Relaxed structures: Au2AgCu2Zn2

In Au2AgCu2Zn2, every Cu atom was replaced by Co or Pd. Each began in the structure of Au2AgCu2Zn2, and the atoms and the lattice relaxed within its symmetry.

Au2AgCu2Zn2 (C2/m), relaxed in r2SCAN (our DFT code):
{"group": "C2/m", "cell": {"a": 9.273, "b": 3.062, "c": 7.238, "beta": 93.29}, "sites": [["Ag", "2a", 0, 0, 0], ["Au", "4i", 0.2319, 0.5, 0.179], ["Cu", "4i", 0.1445, 0, 0.4532], ["Zn", "4i", 0.0481, 0.5, 0.6916]]}

Au2AgCu2Zn2 (C2/m), relaxed in PBEsol (our DFT code):
{"group": "C2/m", "cell": {"a": 9.285, "b": 3.013, "c": 7.181, "beta": 93.33}, "sites": [["Ag", "2a", 0, 0, 0], ["Au", "4i", 0.2321, 0.5, 0.1767], ["Cu", "4i", 0.1448, 0, 0.454], ["Zn", "4i", 0.047, 0.5, 0.6938]]}

Au2AgCu2Zn2 (C2/m), relaxed in HSE06 (our DFT code):
{"group": "C2/m", "cell": {"a": 9.394, "b": 3.157, "c": 7.126, "beta": 94.89}, "sites": [["Ag", "2a", 0, 0, 0], ["Au", "4i", 0.2308, 0.5, 0.1749], ["Cu", "4i", 0.1451, 0, 0.4477], ["Zn", "4i", 0.0527, 0.5, 0.693]]}

Au2AgCo2Zn2 (C2/m), spin-polarized, relaxed in PBEsol (our DFT code) (doubtful: it relaxed to a cell whose proportions differ from the given one's by over 8%):
{"group": "C2/m", "cell": {"a": 9.268, "b": 2.821, "c": 7.482, "beta": 91.94}, "sites": [["Ag", "2a", 0, 0, 0], ["Au", "4i", 0.2322, 0.5, 0.1771], ["Co", "4i", 0.1519, 0, 0.4598], ["Zn", "4i", 0.0423, 0.5, 0.6896]]}

Au2AgCo2Zn2 (C2/m), spin-polarized, relaxed in HSE06 (our DFT code) (doubtful: it relaxed to a cell whose proportions differ from the given one's by over 8%):
{"group": "C2/m", "cell": {"a": 9.566, "b": 3.188, "c": 7.083, "beta": 95.85}, "sites": [["Ag", "2a", 0, 0, 0], ["Au", "4i", 0.2334, 0.5, 0.1689], ["Co", "4i", 0.1501, 0, 0.4346], ["Zn", "4i", 0.0555, 0.5, 0.6855]]}

Au2AgPd2Zn2 (C2/m), relaxed in PBEsol (our DFT code):
{"group": "C2/m", "cell": {"a": 11.117, "b": 2.882, "c": 6.911, "beta": 106.0}, "sites": [["Ag", "2a", 0, 0, 0], ["Au", "4i", 0.2244, 0.5, 0.1622], ["Pd", "4i", 0.1283, 0, 0.4322], ["Zn", "4i", 0.0686, 0.5, 0.7078]]}

Au2AgPd2Zn2 (C2/m), relaxed in TM (VASP):
{"group": "C2/m", "cell": {"a": 11.031, "b": 2.903, "c": 6.926, "beta": 105.42}, "sites": [["Ag", "2a", 0, 0, 0], ["Au", "4i", 0.2244, 0.5, 0.1614], ["Pd", "4i", 0.1287, 0, 0.4334], ["Zn", "4i", 0.069, 0.5, 0.7086]]}

Au2AgPd2Zn2 (C2/m), relaxed in HSE06 (our DFT code):
{"group": "C2/m", "cell": {"a": 11.149, "b": 2.916, "c": 7.062, "beta": 105.18}, "sites": [["Ag", "2a", 0, 0, 0], ["Au", "4i", 0.2257, 0.5, 0.163], ["Pd", "4i", 0.1276, 0, 0.4316], ["Zn", "4i", 0.068, 0.5, 0.7021]]}

Au2AgPd2Zn2 (C2/m), held on the lattice of Au2AgCu2Zn2, relaxed in r2SCAN (our DFT code):
{"group": "C2/m", "cell": {"a": 9.272, "b": 3.059, "c": 7.244, "beta": 93.25}, "sites": [["Ag", "2a", 0, 0, 0], ["Au", "4i", 0.2315, 0.5, 0.1581], ["Pd", "4i", 0.1359, 0, 0.4345], ["Zn", "4i", 0.0631, 0.5, 0.6981]]}

Au2AgPd2Zn2 (C2/m), held on the lattice of Au2AgCu2Zn2, relaxed in PBEsol (our DFT code):
{"group": "C2/m", "cell": {"a": 9.285, "b": 3.012, "c": 7.182, "beta": 93.33}, "sites": [["Ag", "2a", 0, 0, 0], ["Au", "4i", 0.2307, 0.5, 0.1585], ["Pd", "4i", 0.1361, 0, 0.4378], ["Zn", "4i", 0.0614, 0.5, 0.7023]]}

Au2AgPd2Zn2 (C2/m), held on the lattice of Au2AgCu2Zn2, relaxed in HSE06 (our DFT code):
{"group": "C2/m", "cell": {"a": 9.393, "b": 3.159, "c": 7.123, "beta": 94.95}, "sites": [["Ag", "2a", 0, 0, 0], ["Au", "4i", 0.2317, 0.5, 0.1575], ["Pd", "4i", 0.135, 0, 0.4308], ["Zn", "4i", 0.0653, 0.5, 0.6944]]}
